Relaxed structures: MnSe

One point defect at a time was put into MnSe: Mn vacancy (7-fold site); Se-on-Mn antisite (7-fold site); Se vacancy (site 1 of 2). The perfect cell has 24 atoms. Its lattice was held, and the atoms relaxed.

MnSe (R-3m), spin-polarized, not the ground state, relaxed in PBEsol:
{"group": "R-3m", "cell": {"a": 3.727, "c": 26.266}, "sites": [["Mn", "3a", 0, 0, 0], ["Mn", "6c", 0, 0, 0.1099], ["Se", "3b", 0, 0, 0.5], ["Se", "6c", 0, 0, 0.2783]]}

A neutral Mn vacancy (7-fold site) in MnSe (R-3m), 24-atom cell, spin-polarized, not the ground state, relaxed in PBEsol:
{"group": "R3m", "cell": {"a": 7.455, "c": 26.266}, "sites": [["Mn", "3a", 0, 0, 0.0015], ["Mn", "3a", 0, 0, 0.8907], ["Mn", "9b", 0.0017, 0.5008, 0.889], ["Mn", "9b", 0.0104, 0.5052, 0.0002], ["Mn", "9b", 0.167, 0.334, 0.4427], ["Se", "3a", 0, 0, 0.276], ["Se", "3a", 0, 0, 0.5002], ["Se", "3a", 0, 0, 0.7199], ["Se", "9b", 0.0001, 0.5001, 0.7216], ["Se", "9b", 0.0009, 0.5005, 0.2791], ["Se", "9b", 0.0106, 0.5053, 0.5013]]}

A neutral Se-on-Mn antisite (7-fold site) in MnSe (R-3m), 24-atom cell, spin-polarized, not the ground state, relaxed in PBEsol:
{"group": "R3m", "cell": {"a": 7.455, "c": 26.266}, "sites": [["Mn", "3a", 0, 0, 0.0179], ["Mn", "3a", 0, 0, 0.8973], ["Mn", "9b", 0.0073, 0.5036, 0.9958], ["Mn", "9b", 0.1688, 0.3377, 0.4426], ["Mn", "9b", 0.1695, 0.339, 0.222], ["Se", "3a", 0, 0, 0.1077], ["Se", "3a", 0, 0, 0.2731], ["Se", "3a", 0, 0, 0.4995], ["Se", "3a", 0, 0, 0.7188], ["Se", "9b", 0.0286, 0.5143, 0.5052], ["Se", "9b", 0.1673, 0.3346, 0.6137], ["Se", "9b", 0.1834, 0.3668, 0.0493]]}

A neutral Se vacancy (site 1 of 2) in MnSe (R-3m), 24-atom cell, spin-polarized, not the ground state, relaxed in PBEsol:
{"group": "R-3m", "cell": {"a": 7.455, "c": 26.266}, "sites": [["Mn", "3b", 0, 0, 0.5], ["Mn", "6c", 0, 0, 0.3884], ["Mn", "9d", 0, 0.5, 0.5], ["Mn", "18h", 0.0853, 0.5426, 0.625], ["Se", "6c", 0, 0, 0.2166], ["Se", "9e", 0, 0.5, 0], ["Se", "18h", 0.0079, 0.5039, 0.7756]]}
